Relaxed structures: Cd4Cu2S5O

Hydrostatic pressure was applied to Cd4Cu2S5O. The atoms and the lattice relaxed at each pressure.

Cd4Cu2S5O (C2/m), unstable to distortion according to a learned potential, relaxed in r2SCAN (VASP) (doubtful: it relaxed to a cell whose proportions differ from the given one's by over 8%):
{"group": "C2/m", "cell": {"a": 6.125, "b": 13.995, "c": 5.316, "beta": 100.46}, "sites": [["Cd", "8j", 0.2056, 0.362, 0.2561], ["Cu", "4i", 0.2303, 0.5, 0.7752], ["O", "2b", 0, 0.5, 0], ["S", "2c", 0, 0, 0.5], ["S", "8j", 0.2263, 0.339, 0.7703]]}

Cd4Cu2S5O (C2/m), at 2.5 GPa, relaxed in PBEsol (VASP):
{"group": "C2/m", "cell": {"a": 5.475, "b": 13.968, "c": 5.472, "beta": 99.5}, "sites": [["Cd", "8j", 0.2433, 0.3578, 0.2382], ["Cu", "4i", 0.2233, 0.5, 0.7665], ["O", "2b", 0, 0.5, 0], ["S", "2c", 0, 0, 0.5], ["S", "8j", 0.2338, 0.338, 0.7594]]}

Cd4Cu2S5O (C2/m), at 5 GPa, relaxed in PBEsol (VASP):
{"group": "C2/m", "cell": {"a": 5.42, "b": 13.857, "c": 5.429, "beta": 99.89}, "sites": [["Cd", "8j", 0.2446, 0.1424, 0.7381], ["Cu", "4i", 0.2233, 0, 0.2654], ["O", "2c", 0, 0, 0.5], ["S", "2b", 0, 0.5, 0], ["S", "8j", 0.235, 0.1627, 0.2574]]}

Cd4Cu2S5O (C2/m), at 7.5 GPa, relaxed in PBEsol (VASP):
{"group": "C2/m", "cell": {"a": 5.377, "b": 13.76, "c": 5.388, "beta": 100.29}, "sites": [["Cd", "8j", 0.245, 0.1425, 0.7379], ["Cu", "4i", 0.2231, 0, 0.2642], ["O", "2c", 0, 0, 0.5], ["S", "2b", 0, 0.5, 0], ["S", "8j", 0.2362, 0.1633, 0.2558]]}

Cd4Cu2S5O (C2/m), at 10 GPa, relaxed in PBEsol (VASP):
{"group": "C2/m", "cell": {"a": 5.341, "b": 13.672, "c": 5.35, "beta": 100.69}, "sites": [["Cd", "8j", 0.245, 0.3574, 0.2376], ["Cu", "4i", 0.223, 0.5, 0.7632], ["O", "2b", 0, 0.5, 0], ["S", "2c", 0, 0, 0.5], ["S", "8j", 0.2373, 0.3362, 0.7544]]}

Cd4Cu2S5O (C2/m), at 10 GPa, relaxed in r2SCAN (VASP) (doubtful: this method may have relaxed the cell to another structure than the given one):
{"group": "C2/m", "cell": {"a": 5.395, "b": 13.783, "c": 5.402, "beta": 100.29}, "sites": [["Cd", "8j", 0.2446, 0.1426, 0.7385], ["Cu", "4i", 0.2242, 0, 0.2655], ["O", "2c", 0, 0, 0.5], ["S", "2b", 0, 0.5, 0], ["S", "8j", 0.2359, 0.1631, 0.2569]]}
